Relaxed structures: Co3Ni3Cu2

Biaxial strain was applied to Co3Ni3Cu2 in the (100) plane. Positive strain is tensile. Indices refer to the conventional cell of the ordered crystal (Pmm2). On the tetragonal axes of the simpler crystal in which Co and Ni aren't told apart, (100) is of the type {100}. The atoms and the rest of the lattice relaxed, so that the only stress is the imposed one.

Co3Ni3Cu2 (Pmm2), -1% biaxial strain in the (100) plane, spin-polarized, relaxed in PBEsol (VASP):
{"group": "Pmm2", "cell": {"a": 2.455, "b": 4.837, "c": 7.064}, "sites": [["Co", "1c", 0.5, 0, 0.2568], ["Co", "1c", 0.5, 0, 0.7426], ["Co", "1d", 0.5, 0.5, 0.7434], ["Cu", "2g", 0, 0.2498, 0.0006], ["Ni", "1d", 0.5, 0.5, 0.2548], ["Ni", "2g", 0, 0.2486, 0.5006]]}

Co3Ni3Cu2 (Pmm2), +1% biaxial strain in the (100) plane, spin-polarized, relaxed in PBEsol (VASP):
{"group": "Pmm2", "cell": {"a": 2.421, "b": 4.935, "c": 7.206}, "sites": [["Co", "1c", 0.5, 0, 0.2574], ["Co", "1c", 0.5, 0, 0.742], ["Co", "1d", 0.5, 0.5, 0.7426], ["Cu", "2g", 0, 0.2499, 0.0007], ["Ni", "1d", 0.5, 0.5, 0.2555], ["Ni", "2g", 0, 0.2484, 0.5006]]}

Co3Ni3Cu2 (Pmm2), +2% biaxial strain in the (100) plane, spin-polarized, relaxed in PBEsol (VASP):
{"group": "Pmm2", "cell": {"a": 2.408, "b": 4.984, "c": 7.278}, "sites": [["Co", "1c", 0.5, 0, 0.2578], ["Co", "1c", 0.5, 0, 0.7416], ["Co", "1d", 0.5, 0.5, 0.7421], ["Cu", "2g", 0, 0.25, 0.0007], ["Ni", "1d", 0.5, 0.5, 0.2559], ["Ni", "2g", 0, 0.2482, 0.5006]]}

Co3Ni3Cu2 (Pmm2), +2% biaxial strain in the (100) plane, other dimensions held, spin-polarized, relaxed in PBEsol (VASP):
{"group": "Pmm2", "cell": {"a": 2.437, "b": 4.984, "c": 7.278}, "sites": [["Co", "1c", 0.5, 0, 0.2581], ["Co", "1c", 0.5, 0, 0.7413], ["Co", "1d", 0.5, 0.5, 0.7419], ["Cu", "2g", 0, 0.2499, 0.0007], ["Ni", "1d", 0.5, 0.5, 0.256], ["Ni", "2g", 0, 0.2482, 0.5006]]}
